LuGaAl2Se6 (R3m)

LuGaAl2Se6 was derived from InGaAl2O6 (R3m; itself made from Al2O3 by substitution) by replacing In by Lu, then replacing O by Se.

How was it computed?
The geometry is from r2SCAN (our DFT code, 500 eV cutoff) under symmetry constraints. Single-point runs followed with the hybrid HSE06 (our DFT code). Values from PBEsol (our DFT code) follow a separate relaxation.

Computing times, on virtual CPUs of a shared AMD EPYC server
Method | k-points | One run
r2SCAN (our DFT code) | 7×7×7 | 2.7 min on 1 CPU
PBEsol (our DFT code) | 7×7×7 | 93 s on 1 CPU
r2SCAN+D3(BJ)-ATM (our DFT code) | 7×7×7 | 97 s on 1 CPU
HSE06 (our DFT code) | 4×4×4 | 1.9 min on 2 CPUs
HISS (our DFT code) | 4×4×4 | 2.2 min on 2 CPUs
One run is the wall time to compute the 10-atom cell from scratch, at fixed geometry with those k-points, plus any analysis of its bands, orbitals and charges, which differs between methods.

An atom moved by 0.8 Å as the cell relaxed, so its bonds may not be those that it was built with. The cell's proportions changed by 34% as it relaxed.

What does the calculation predict?
Property | r2SCAN | HSE06 | PBEsol
Band gap (eV) | 0.93 | 1.40 | 0.53
Formation energy (eV/atom) | −1.157 | n/a | −0.970
Volume per atom (Å³) | 25.12 | n/a | 24.24
Bulk modulus (GPa) | n/a | n/a | 31
Harmonic-mean electron mass (m_e) | 0.206 | n/a | 0.159

In r2SCAN the gap is direct; the valence edge is mainly Se p. AK13 in the program VASP disagrees on the harmonic-mean electron mass, giving 0.335 m_e. The hybrid HISS in our DFT code disagrees on the band gap, giving 1.79 eV.

What is known of its stability?
At 0 K, r2SCAN finds a vibration that is very soft or unstable, though PBEsol finds no imaginary vibration at the zone centre.

Where are the atoms?
data_LuGaAl2Se6
_symmetry_space_group_name_H-M 'R3m'
_symmetry_Int_Tables_number 160
_cell_length_a 3.864
_cell_length_b 3.864
_cell_length_c 58.277
_cell_angle_alpha 90
_cell_angle_beta 90
_cell_angle_gamma 120
loop_
_atom_site_label
_atom_site_fract_x
_atom_site_fract_y
_atom_site_fract_z
Se1 0 0 0.5155
Se2 0 0 0.7911
Se3 0 0 0.9066
Se4 0 0 0.02
Se5 0 0 0.2952
Se6 0 0 0.4111
Al1 0 0 0.8312
Al2 0 0 0.0984
Ga1 0 0 0.3352
Lu1 0 0 0.5986